Computed properties of In4AlN3Sb2 (Cm)

This crystal was derived from In4GaP3Sb2 (Cm; itself made from InP by substitution) by replacing Ga by Al, then replacing P by N.

Method
The geometry is from PBEsol (420 eV cutoff) under symmetry constraints. Values from the machine-learned potential PET-OMat-S follow a separate relaxation.

Computing times, on virtual CPUs of a shared Intel Xeon (Granite Rapids) server
Method | k-points | One run
PBEsol | 7×5×7 | 3.8 min on 1 CPU
r2SCAN | 7×5×7 | 3.6 min on 1 CPU
HSEsol | 4×3×4 | 5.9 min on 2 CPUs
PET-OMat-S | n/a | under 1 s on 1 CPU
One run is the wall time to compute the 10-atom cell from scratch, at fixed geometry with those k-points, plus any analysis of its bands, orbitals and charges, which differs between methods.

The cell's proportions changed by 37% as it relaxed. The density of states is a broadened average over interpolated bands, and can be 20% or more from the value at the Fermi level itself.

Structure
The crystal is monoclinic, Cm (No. 8), with a = 23.211 Å, b = 3.277 Å, c = 5.279 Å, β = 102.5°. Its sites are N 2a (0.3087, 0, 0.528), 2a (0.7277, 0, 0.951), 2a (0.8696, 0, 0.153); Al 2a (0.3679, 0, 0.338); In 2a (0.9651, 0, 0.114), 2a (0.2301, 0, 0.218), 2a (0.6331, 0, 0.758), 2a (0.8045, 0, 0.785); Sb 2a (0.4834, 0, 0.645), 2a (0.1098, 0, 0.261).

Properties
Formation energy (eV/atom): PBEsol gives −0.091, PET-OMat-S gives −0.076
Volume per atom (Å³): PBEsol gives 19.60, PET-OMat-S gives 20.99
Bulk modulus (GPa): PET-OMat-S gives 42
Density of states at E_F (states/eV per atom): PBEsol gives 0.25

It has no band gap in PBEsol.

Stability
At 0 K, PET-OMat-S finds it unstable, with imaginary vibration in a supercell of 80 atoms (down to 32i cm⁻¹).